Relaxed structures: IrCoPbO6

The Co and Ir atoms of IrCoPbO6 were arranged in different patterns on the sites that they share. All patterns used one cell of 18 atoms with 4 of these sites, and the atoms and the lattice relaxed.

IrCoPbO6 (P312), relaxed in r2SCAN (VASP):
{"group": "P312", "cell": {"a": 5.081, "c": 4.842}, "sites": [["Co", "1d", "1/3", "2/3", 0.5], ["Ir", "1f", "2/3", "1/3", 0.5], ["O", "6l", 0.0097, 0.3839, 0.2845], ["Pb", "1a", 0, 0, 0]]}

IrCoPbO6 (P312), relaxed in PBEsol (Quantum ESPRESSO):
{"group": "P312", "cell": {"a": 5.067, "c": 4.906}, "sites": [["Co", "1b", 0, 0, 0.5], ["Ir", "1f", "2/3", "1/3", 0.5], ["O", "6l", 0.3231, 0.0434, 0.7109], ["Pb", "1c", "1/3", "2/3", 0]]}

IrCoPbO6 (P-31c), relaxed in PBEsol (Quantum ESPRESSO):
{"group": "P-31c", "cell": {"a": 5.068, "c": 9.807}, "sites": [["Co", "2c", "1/3", "2/3", 0.25], ["Ir", "2d", "1/3", "2/3", 0.75], ["O", "12i", 0.0105, 0.3872, 0.1445], ["Pb", "2b", 0, 0, 0]]}
